Computed properties of Sr2CaI6 (P-62m)

Sr2CaI6 was derived from BaI2 (P-62m) by replacing Ba by Sr, then replacing 33.3% of the Sr by Ca in an ordered pattern.

r2SCAN: meta-GGA DFT (our DFT code), gave the structure
HSE06: hybrid DFT (VASP), at the r2SCAN geometry
PBEsol: plane-wave DFT (our DFT code), relaxed for itself

Computing times, on virtual CPUs of a shared AMD EPYC server
Method | k-points | One run
r2SCAN (our DFT code) | 4×4×6 | 96 s on 1 CPU
PBEsol (our DFT code) | 4×4×6 | 53 s on 1 CPU
r2SCAN+D3(BJ)-ATM (our DFT code) | 4×4×6 | 35 s on 1 CPU
HSE06 (VASP) | 2×2×3 | not given
r2SCANh (our DFT code) | 2×2×3 | 63 s on 2 CPUs
One run is the wall time to compute the 9-atom cell from scratch, at fixed geometry with those k-points, plus any analysis of its bands, orbitals and charges, which differs between methods.

Spin-orbit coupling is left out of the properties listed below, though the crystal holds I. The formation energy's elemental references include the I2 molecule.

data_Sr2CaI6
_symmetry_space_group_name_H-M 'P-62m'
_symmetry_Int_Tables_number 189
_cell_length_a 8.923
_cell_length_b 8.923
_cell_length_c 4.839
_cell_angle_alpha 90
_cell_angle_beta 90
_cell_angle_gamma 120
loop_
_atom_site_label
_atom_site_fract_x
_atom_site_fract_y
_atom_site_fract_z
I1 0 0.4082 0
I2 0 0.7497 0.5
Ca1 0 0 0
Sr1 0.3333 0.6667 0.5

Property | r2SCAN | HSE06 | PBEsol
Band gap (eV) | 3.35 | 3.77 | 2.68
Formation energy (eV/atom) | −1.998 | n/a | −1.842
Volume per atom (Å³) | 37.08 | n/a | 34.90
Mean static permittivity | 15.7 | n/a | 14.2
Bulk modulus (GPa) | n/a | n/a | 30
Harmonic-mean electron mass (m_e) | 0.468 | n/a | 0.435

In r2SCAN the gap is indirect; the valence edge is mainly I p; the conduction edge is mainly Sr d. AK13 in the program VASP disagrees on the harmonic-mean electron mass, giving 0.999 m_e.

At 0 K, r2SCAN finds no imaginary vibration at the zone centre, though the machine-learned potential MACE-MPA-0 finds it unstable against strain.